Cubic RbCr2O6 from first principles

RbCr2O6 was derived from CsW2O6 (Fd-3m) by replacing Cs by Rb, then replacing W by Cr.

Method
The geometry is from LDA (Quantum ESPRESSO, 50 Ry cutoff) under symmetry constraints. Values from the machine-learned potential PET-OMat-S follow a separate relaxation.

Computing times, on virtual CPUs of a shared server
Method | k-points | One run
LDA (Quantum ESPRESSO) | 5×5×5 | 2.1 min on 8 CPUs
PET-OMat-S | n/a | under 1 s on 1 CPU
One run is the wall time to compute the 18-atom cell from scratch, at fixed geometry with those k-points, plus any analysis of its bands, orbitals and charges, which differs between methods.

A machine-learned potential finds that this structure, once disturbed, distorts and gains at least 222 meV per atom. The density of states is a broadened average over interpolated bands, and can be 20% or more from the value at the Fermi level itself. The orbitals' densities at the program's own Fermi level add up to more than the LDA density of states. Two such values in three are over 10% too low, and some by half. LDA often misses the gap of magnetic compounds like this one. Bulk RbCr2O6 was computed with parallel spins. At its relaxed geometry under LDA, one antiparallel start ends within 15 meV per magnetic atom, so the true order is left open. A review of the runs doubts the density of states, as the average over energy may be centred away from the program's own Fermi level.

Structure
The crystal is cubic, Fd-3m (No. 227, origin choice 1), with a = 9.594 Å. Its sites are O 48f (0, 0, 0.186); Rb 8b (0, 0, 1/2); Cr 16c (0.125, 0.125, 0.125).

Stability
At 0 K, PET-OMat-S finds it unstable, with imaginary vibration at the zone centre (down to 483i cm⁻¹).

Properties
Property | Method and value
Formation energy (eV/atom) | LDA gives −1.969
Spin moment per atom (μB) | LDA gives 0.10
Volume per atom (Å³) | LDA gives 12.27, PET-OMat-S gives 13.39
Density of states within 0.4 eV of E_F (states/eV per atom) | LDA gives 0.47

It has no band gap in LDA, and the states at the Fermi level are mainly Cr d and O p.